Crystal record: GeCSi6O16 (P-4)

This crystal was modelled from GeSi3O8 (P-4; itself made from SiO2 by substitution) by replacing 50% of the Ge by C in an ordered pattern.

Quantum ESPRESSO relaxed the cell in PBEsol, with GBRV 1.5 ultrasoft PBEsol pseudopotentials, cutoffs of 40 Ry for the orbitals and 320 Ry for the density, and Gaussian smearing of 0.02 eV. That geometry also served for the hybrid HSE06@PBE (GPAW). A copy was also relaxed with the machine-learned potential SevenNet-0.

Computing times, on virtual CPUs of a shared server
Method | k-points | One run
PBEsol (Quantum ESPRESSO) | 3×3×3 | 2.6 min on 4 CPUs
r2SCAN+rVV10 (VASP) | 3×3×3 | not given
HSE06@PBE (GPAW) | 2×2×2 | not given
SevenNet-0 | n/a | under 1 s on 1 CPU
One run is the wall time to compute the 24-atom cell from scratch, at fixed geometry with those k-points, plus any analysis of its bands, orbitals and charges, which differs between methods.

The formation energy's elemental references include diamond-cubic C.

data_GeCSi6O16
_symmetry_space_group_name_H-M 'P-4'
_symmetry_Int_Tables_number 81
_cell_length_a 6.751
_cell_length_b 6.751
_cell_length_c 7.072
_cell_angle_alpha 90
_cell_angle_beta 90
_cell_angle_gamma 90
loop_
_atom_site_label
_atom_site_fract_x
_atom_site_fract_y
_atom_site_fract_z
O1 0.5547 0.3393 0.1115
O2 0.0538 0.7809 0.1208
O3 0.191 0.5576 0.39
O4 0.0699 0.3176 0.6523
Si1 0.2533 0.7276 0.2395
Si2 0.5 0 0.4815
C1 0.5 0.5 0
Ge1 0 0 0

Property | Method and value
Band gap (eV) | PBEsol gives 5.31, HSE06@PBE gives 7.33
Formation energy (eV/atom) | PBEsol gives −2.472, SevenNet-0 gives −2.434
Volume per atom (Å³) | PBEsol gives 13.43, SevenNet-0 gives 14.04
Bulk modulus (GPa) | SevenNet-0 gives 32
Harmonic-mean electron mass (m_e) | PBEsol gives 0.654

In PBEsol the gap is nearly direct in this ordered cell; the valence edge is mainly O p. Local-orbital revPBE in the program SIESTA disagrees on the harmonic-mean electron mass, giving 3.140 m_e.

At 0 K, SevenNet-0 finds no imaginary vibration at the zone centre.